Trigonal Mg2Au4AlGa from first principles

This crystal was built from MgAu2Ga (P63/mmc) by making a 1 + 1 superlattice of Ga and Al (0001) planes.

The geometry is from r2SCAN (VASP, 450 eV cutoff) under symmetry constraints. Values from the machine-learned potential PET-OMAD-S follow a separate relaxation.

Computing times, on virtual CPUs of a shared Intel Xeon server
Method | k-points | One run
r2SCAN (VASP) | 10×10×5 | not given
r2SCAN (GPAW) | 10×10×5 | 2.8 min on 8 CPUs
rSCAN (GPAW) | 10×10×5 | 3 min on 8 CPUs
PET-OMAD-S | n/a | under 1 s on 1 CPU
One run is the wall time to compute the 8-atom cell from scratch, at fixed geometry with those k-points, plus any analysis of its bands, orbitals and charges, which differs between methods.

The density of states is a broadened average over interpolated bands, and can be 20% or more from the value at the Fermi level itself. The k-mesh alone can make changes of about 3% in the density of states, so its trend here is hardly resolved.

The crystal is trigonal (P-3m1). Its primitive cell in extended XYZ format, in Å:
8
Lattice="4.3714 0 0 -2.1857 3.7857 0 0 0 8.6691" pbc="T T T"
Mg 0 2.524 6.504
Mg 2.186 1.262 2.165
Al 0 0 0
Ga 0 0 4.335
Au 2.186 1.262 7.923
Au 0 2.524 0.746
Au 0 2.524 3.541
Au 2.186 1.262 5.128

Formation energy (eV/atom): r2SCAN gives −0.495, PET-OMAD-S gives −0.485
Volume per atom (Å³): r2SCAN gives 17.93, PET-OMAD-S gives 17.70
Bulk modulus (GPa): PET-OMAD-S gives 103
Density of states within 0.4 eV of E_F (states/eV per atom): r2SCAN gives 0.21

It has no band gap in r2SCAN, and the states at the Fermi level are mainly Au d and Au p.

At 0 K, PET-OMAD-S finds no imaginary vibration in a supercell of 32 atoms.